Monoclinic SnSiGe8C2 from first principles

SnSiGe8C2 was modelled from SnGe4C (Cm; itself made from Ge by substitution) by replacing 50% of the Sn by Si in an ordered pattern.

We optimised the atoms and lattice with plane-wave PBEsol in VASP, keeping the symmetry. For comparison we relaxed it with the machine-learned potential PET-OMat-S.

Computing times, on virtual CPUs of a shared server
Method | k-points | One run
PBEsol (VASP) | 8×5×8 | 3.2 min on 8 CPUs
r2SCAN (VASP) | 8×5×8 | 4 min on 8 CPUs
PET-OMat-S | n/a | under 1 s on 1 CPU
One run is the wall time to compute the 12-atom cell from scratch, at fixed geometry with those k-points, plus any analysis of its bands, orbitals and charges, which differs between methods.

The density of states is a broadened average over interpolated bands, and can be 20% or more from the value at the Fermi level itself. The formation energy's elemental references include diamond-cubic C.

Monoclinic, Cm (No. 8), with a = 19.837 Å, b = 3.789 Å, c = 6.567 Å, β = 109.3°
C 2a (0.3382, 0, 0.655), 2a (0.8415, 0, 0.193)
Ge 2a (0.9900, 0, 0.998), 2a (0.4447, 0, 0.771), 2a (0.8078, 0, 0.470), 2a (0.6754, 0, 0.339), 2a (0.1204, 0, 0.128), 2a (0.4938, 0, 0.484), 2a (0.1667, 0, 0.838), 2a (0.6230, 0, 0.617)
Si 2a (0.9422, 0, 0.281)
Sn 2a (0.3062, 0, 0.977)

At 0 K, PET-OMat-S finds no imaginary vibration in a supercell of 48 atoms. In PBEsol it is unstable against its elements.

Formation energy (eV/atom): PBEsol gives 0.344, PET-OMat-S gives 0.341
Volume per atom (Å³): PBEsol gives 19.42, PET-OMat-S gives 20.14
Bulk modulus (GPa): PET-OMat-S gives 71
Density of states within 0.4 eV of E_F (states/eV per atom): PBEsol gives 0.10

It has no band gap in PBEsol.